Relaxed structures: Sn2Ge11Si3

In Sn2Ge11Si3, one Ge atom in 22 (site 7 of 11) was replaced by C, Al or In. All runs used one cell of 32 atoms, in which the atoms and the lattice relaxed.

Sn2Ge11Si3 (Pm), relaxed in r2SCANh:
{"group": "Pm", "cell": {"a": 7.022, "b": 4.048, "c": 13.428, "beta": 99.94}, "sites": [["Ge", "1a", 0.0013, 0, 0.005], ["Ge", "1a", 0.1877, 0, 0.5618], ["Ge", "1a", 0.2602, 0, 0.7473], ["Ge", "1a", 0.5077, 0, 0.5093], ["Ge", "1a", 0.69, 0, 0.0641], ["Ge", "1a", 0.7655, 0, 0.2502], ["Ge", "1b", 0.1867, 0.5, 0.0627], ["Ge", "1b", 0.2317, 0.5, 0.2473], ["Ge", "1b", 0.4414, 0.5, 0.8103], ["Ge", "1b", 0.5023, 0.5, 0.0003], ["Ge", "1b", 0.9957, 0.5, 0.4991], ["Si", "1b", 0.6877, 0.5, 0.5645], ["Si", "1b", 0.735, 0.5, 0.7418], ["Si", "1b", 0.9367, 0.5, 0.313], ["Sn", "1a", 0.4383, 0, 0.3139], ["Sn", "1a", 0.9321, 0, 0.8095]]}

C substituting for Ge (site 7 of 11) in Sn2Ge11Si3 (Pm), 1 in 22, relaxed in r2SCAN:
32
Lattice="0 -8 0 6.9816 -4 0.0048 -2.3182 4 13.0804" pbc="T T T"
Ge 3.45 -5.985 2.444
Ge 3.45 -2.015 2.444
Sn 0.047 -4 2.452
Sn 0.025 0 2.477
Ge 4.587 -8 3.335
Ge 4.578 -4 3.305
Si 1.263 -6.001 3.38
Si 1.263 -1.999 3.38
Si 1.181 -6.004 5.707
Ge 4.662 -4 5.739
Si 1.181 -1.996 5.707
Ge 4.691 -8 5.878
Ge 2.31 -4 6.431
Ge 2.288 0 6.486
Ge -1.083 -1.938 6.645
Ge -1.083 1.938 6.645
Sn 2.298 -4 8.998
Si -1.018 -1.719 9.117
Sn 2.104 0 9.084
Si -1.018 1.719 9.117
Ge 3.65 -5.994 9.839
Ge -0.135 -4 9.799
Ge 3.65 -2.006 9.839
C -0.142 0 9.798
Ge -0.053 0 11.907
Ge 3.476 -5.997 12.249
Ge -0.008 -4 12.225
Ge 3.476 -2.003 12.249
Ge 4.687 -4 12.943
Ge 4.663 -8 12.998
Ge 1.121 -1.96 12.992
Ge 1.121 1.96 12.992

C substituting for Ge (site 7 of 11) in Sn2Ge11Si3 (Pm), 1 in 22, relaxed in PBEsol:
32
Lattice="0 -8.0037 0 6.9679 -4.0019 0.0045 -2.3141 4.0019 13.0469" pbc="T T T"
Ge 3.447 -5.991 2.432
Sn 0.048 -4.002 2.444
Ge 3.447 -2.013 2.432
Sn 0.024 0 2.478
Ge 4.576 -8.004 3.336
Ge 4.562 -4.002 3.298
Si 1.261 -6.003 3.371
Si 1.261 -2.001 3.371
Si 1.182 -6.006 5.695
Ge 4.657 -4.002 5.732
Si 1.182 -1.997 5.695
Ge 4.697 -8.004 5.879
Ge 2.305 -4.002 6.42
Ge 2.289 0 6.462
Ge -1.075 -1.934 6.637
Ge -1.075 1.934 6.637
Sn 2.277 -4.002 8.988
Si -1 -1.7 9.099
Sn 2.096 0 9.059
Si -1 1.7 9.099
Ge 3.65 -5.996 9.802
Ge -0.17 -4.002 9.76
Ge 3.65 -2.008 9.802
C -0.138 0 9.77
Ge -0.057 0 11.866
Ge 3.463 -6.002 12.216
Ge -0.009 -4.002 12.189
Ge 3.463 -2.002 12.216
Ge 4.67 -4.002 12.902
Ge 4.65 -8.004 12.965
Ge 1.108 -1.957 12.952
Ge 1.108 1.957 12.952

C substituting for Ge (site 7 of 11) in Sn2Ge11Si3 (Pm), 1 in 22, relaxed in r2SCANh:
32
Lattice="0 -7.9763 0 6.9579 -3.9881 0.0049 -2.3101 3.9881 13.065" pbc="T T T"
Ge 3.437 -5.966 2.443
Sn 0.045 -3.988 2.445
Ge 3.437 -2.01 2.443
Sn 0.026 0 2.477
Ge 4.571 -7.976 3.329
Ge 4.563 -3.988 3.298
Si 1.255 -5.981 3.374
Si 1.255 -1.995 3.374
Si 1.175 -5.983 5.699
Ge 4.642 -3.988 5.727
Si 1.175 -1.993 5.699
Ge 4.672 -7.976 5.865
Ge 2.303 -3.988 6.43
Ge 2.276 0 6.472
Ge -1.082 -1.931 6.631
Ge -1.082 1.931 6.631
Sn 2.308 -3.988 8.992
Si -1.018 -1.721 9.099
Sn 2.096 0 9.063
Si -1.018 1.721 9.099
Ge 3.633 -5.983 9.834
Ge -0.115 -3.988 9.794
Ge 3.633 -1.993 9.834
C -0.137 0 9.794
Ge -0.05 0 11.897
Ge 3.467 -5.982 12.24
Ge -0.008 -3.988 12.215
Ge 3.467 -1.994 12.24
Ge 4.669 -3.988 12.926
Ge 4.648 -7.976 12.989
Ge 1.118 -1.956 12.98
Ge 1.118 1.956 12.98

C substituting for Ge (site 7 of 11) in Sn2Ge11Si3 (Pm), 1 in 22, relaxed in HSE06:
32
Lattice="0 -7.9985 0 6.9811 -3.9993 0.0045 -2.3185 3.9993 13.1029" pbc="T T T"
Ge 3.445 -5.983 2.451
Sn 0.048 -3.999 2.456
Ge 3.445 -2.015 2.451
Sn 0.027 0 2.484
Ge 4.588 -7.999 3.34
Ge 4.58 -3.999 3.306
Si 1.257 -5.999 3.384
Si 1.257 -1.999 3.384
Si 1.179 -6 5.713
Ge 4.659 -3.999 5.743
Si 1.179 -1.998 5.713
Ge 4.69 -7.999 5.886
Ge 2.311 -3.999 6.444
Ge 2.284 0 6.492
Ge -1.082 -1.935 6.651
Ge -1.082 1.935 6.651
Sn 2.309 -3.999 9.012
Si -1.019 -1.72 9.125
Sn 2.098 0 9.091
Si -1.019 1.72 9.125
Ge -0.118 -3.999 9.821
C -0.134 0 9.823
Ge 3.643 -5.994 9.86
Ge 3.643 -2.004 9.86
Ge -0.052 0 11.925
Ge 3.476 -5.998 12.276
Ge -0.01 -3.999 12.25
Ge 3.476 -2.001 12.276
Ge 4.663 -7.999 13.026
Ge 4.686 -3.999 12.966
Ge 1.12 -1.96 13.017
Ge 1.12 1.96 13.017

Al substituting for Ge (site 7 of 11) in Sn2Ge11Si3 (Pm), 1 in 22, relaxed in r2SCAN:
32
Lattice="0 -8.1027 0 7.0534 -4.0513 0.0127 -2.3272 4.0513 13.3054" pbc="T T T"
Ge 3.511 -6.067 0.017
Ge 3.511 -2.035 0.017
Ge 3.5 -6.081 2.528
Sn 0.023 -4.051 2.541
Ge 3.5 -2.022 2.528
Sn 0.037 0 2.534
Ge 4.621 -8.103 3.376
Si 1.276 -6.074 3.449
Ge 4.631 -4.051 3.38
Si 1.276 -2.029 3.449
Ge 4.705 -8.103 5.812
Si 1.19 -6.079 5.799
Ge 4.715 -4.051 5.842
Si 1.19 -2.024 5.799
Ge 2.346 -8.103 6.547
Ge 2.337 -4.051 6.544
Ge -1.141 -6.058 6.656
Ge -1.141 -2.045 6.656
Sn 2.37 -4.051 9.144
Si -1.144 -2.052 9.107
Sn 2.289 0 9.137
Si -1.144 2.052 9.107
Ge 3.69 -6.113 10.024
Ge -0.102 -4.051 9.974
Ge 3.69 -1.99 10.024
Al -0.163 0 10.008
Ge 3.559 -6.072 12.478
Ge 0.018 -4.051 12.451
Ge 3.559 -2.031 12.478
Ge 0.028 0 12.456
Ge -2.312 -4.051 13.24
Ge -2.296 0 13.257

Al substituting for Ge (site 7 of 11) in Sn2Ge11Si3 (Pm), 1 in 22, relaxed in PBEsol:
32
Lattice="0 -8.1013 0 7.0413 -4.0506 0.0124 -2.3237 4.0506 13.2879" pbc="T T T"
Ge 3.508 -6.068 0.016
Ge 3.508 -2.033 0.016
Ge 3.495 -6.078 2.522
Sn 0.023 -4.051 2.541
Ge 3.495 -2.023 2.522
Sn 0.04 0 2.532
Ge 4.609 -8.101 3.372
Si 1.274 -6.073 3.448
Ge 4.622 -4.051 3.377
Si 1.274 -2.028 3.448
Ge 4.696 -8.101 5.806
Si 1.186 -6.078 5.794
Ge 4.709 -4.051 5.837
Si 1.186 -2.023 5.794
Ge 2.337 -8.101 6.539
Ge 2.33 -4.051 6.534
Ge -1.139 -6.056 6.643
Ge -1.139 -2.045 6.643
Sn 2.368 -4.051 9.132
Si -1.138 -2.056 9.087
Sn 2.271 0 9.128
Si -1.138 2.056 9.087
Ge 3.685 -6.116 10.009
Ge -0.103 -4.051 9.962
Ge 3.685 -1.986 10.009
Al -0.185 0 9.997
Ge 0.022 -4.051 12.435
Ge 0.036 0 12.44
Ge 3.555 -6.069 12.463
Ge 3.555 -2.032 12.463
Ge -2.308 -4.051 13.222
Ge -2.288 0 13.24

Al substituting for Ge (site 7 of 11) in Sn2Ge11Si3 (Pm), 1 in 22, relaxed in HSE06:
32
Lattice="0 -8.1186 0 7.0361 -4.0593 0.0142 -2.3188 4.0593 13.3503" pbc="T T T"
Ge 3.504 -6.081 0.023
Ge 3.504 -2.037 0.023
Ge 3.494 -6.093 2.539
Ge 3.494 -2.026 2.539
Sn 0.042 0 2.544
Sn 0.026 -4.059 2.551
Ge 4.609 -8.119 3.391
Ge 4.62 -4.059 3.393
Si 1.267 -6.086 3.458
Si 1.267 -2.033 3.458
Ge 4.693 -8.119 5.834
Si 1.186 -6.089 5.811
Si 1.186 -2.03 5.811
Ge 4.705 -4.059 5.861
Ge 2.328 -8.119 6.567
Ge 2.326 -4.059 6.567
Ge -1.14 -6.07 6.674
Ge -1.14 -2.048 6.674
Si -1.128 -2.057 9.124
Si -1.128 2.057 9.124
Sn 2.367 -4.059 9.169
Sn 2.293 0 9.158
Ge -0.104 -4.059 10.014
Ge 3.682 -6.12 10.064
Ge 3.682 -1.999 10.064
Al -0.173 0 10.055
Ge 3.558 -6.084 12.524
Ge 0.026 -4.059 12.495
Ge 3.558 -2.035 12.524
Ge 0.038 0 12.505
Ge -2.304 -4.059 13.292
Ge -2.288 0 13.309

In substituting for Ge (site 7 of 11) in Sn2Ge11Si3 (Pm), 1 in 22, relaxed in r2SCAN:
32
Lattice="0 -8.1741 0 7.043 -4.087 0.0151 -2.3193 4.087 13.3576" pbc="T T T"
Ge 3.518 -6.137 0.043
Ge 3.518 -2.037 0.043
Sn 0.044 0 2.548
Ge 3.503 -6.139 2.555
Sn 0.027 -4.087 2.566
Ge 3.503 -2.035 2.555
Ge 4.61 -8.174 3.386
Ge 4.624 -4.087 3.393
Si 1.268 -6.129 3.458
Si 1.268 -2.045 3.458
Ge 4.694 -8.174 5.81
Si 1.185 -6.128 5.815
Si 1.185 -2.046 5.815
Ge 4.707 -4.087 5.865
Ge 2.33 -8.174 6.546
Ge 2.326 -4.087 6.56
Ge -1.154 -6.099 6.657
Ge -1.154 -2.075 6.657
Si -1.169 -2.141 9.101
Sn 2.396 0 9.135
Si -1.169 2.141 9.101
Sn 2.37 -4.087 9.167
Ge -0.099 -4.087 10.013
Ge 3.672 -6.141 10.073
Ge 3.672 -2.033 10.073
In -0.178 0 10.055
Ge 3.573 -6.126 12.542
Ge 0.026 -4.087 12.506
Ge 3.573 -2.049 12.542
Ge 0.059 0 12.614
Ge -2.305 -4.087 13.295
Ge -2.294 0 13.329

In substituting for Ge (site 7 of 11) in Sn2Ge11Si3 (Pm), 1 in 22, relaxed in PBEsol:
32
Lattice="0 -8.1718 0 7.0297 -4.0859 0.0169 -2.3115 4.0859 13.3369" pbc="T T T"
Ge 3.514 -10.206 0.042
Ge 3.514 -6.138 0.042
Ge 3.498 -6.136 2.55
Ge 3.498 -2.036 2.55
Sn 0.048 0 2.544
Sn 0.029 -4.086 2.567
Ge 4.598 -8.172 3.382
Ge 4.615 -4.086 3.389
Si 1.267 -6.128 3.456
Si 1.267 -2.044 3.456
Ge 4.684 -8.172 5.806
Si 1.181 -6.126 5.809
Si 1.181 -2.046 5.809
Ge 4.701 -4.086 5.859
Ge 2.319 -8.172 6.538
Ge 2.319 -4.086 6.545
Ge 5.878 -10.183 6.66
Ge 5.878 -6.16 6.66
Si -1.158 -2.141 9.081
Sn 2.389 0 9.126
Si -1.158 2.141 9.081
Sn 2.367 -4.086 9.15
Ge -0.098 -4.086 10
In -0.188 0 10.04
Ge 3.671 -6.137 10.06
Ge 3.671 -2.035 10.06
Ge 3.572 -6.122 12.528
Ge 0.033 -4.086 12.487
Ge 3.572 -2.05 12.528
Ge 0.071 0 12.592
Ge -2.296 -4.086 13.273
Ge -2.281 0 13.31

In substituting for Ge (site 7 of 11) in Sn2Ge11Si3 (Pm), 1 in 22, relaxed in HSE06:
32
Lattice="0 -8.1432 0 7.0493 -4.0716 0.0143 -2.323 4.0716 13.4094" pbc="T T T"
Ge 3.521 -6.112 0.045
Ge 3.521 -2.031 0.045
Ge 3.503 -6.118 2.558
Sn 0.022 -4.072 2.579
Ge 3.503 -2.026 2.558
Sn 0.044 0 2.561
Ge 4.617 -8.143 3.401
Ge 4.63 -4.072 3.405
Si 1.27 -6.104 3.474
Si 1.27 -2.039 3.474
Ge 4.692 -8.143 5.825
Si 1.186 -6.106 5.831
Si 1.186 -2.038 5.831
Ge 4.708 -4.072 5.88
Ge 2.335 -8.143 6.576
Ge 2.328 -4.072 6.592
Ge -1.152 -6.076 6.679
Ge -1.152 -2.068 6.679
Si -1.17 -2.128 9.122
Si -1.17 2.128 9.122
Sn 2.37 -4.072 9.2
Sn 2.387 0 9.158
Ge 3.686 -6.122 10.117
Ge -0.096 -4.072 10.058
Ge 3.686 -2.021 10.117
In -0.169 0 10.106
Ge 3.572 -6.102 12.59
Ge 0.02 -4.072 12.554
Ge 3.572 -2.041 12.59
Ge 0.042 0 12.661
Ge -2.308 -4.072 13.361
Ge -2.301 0 13.398
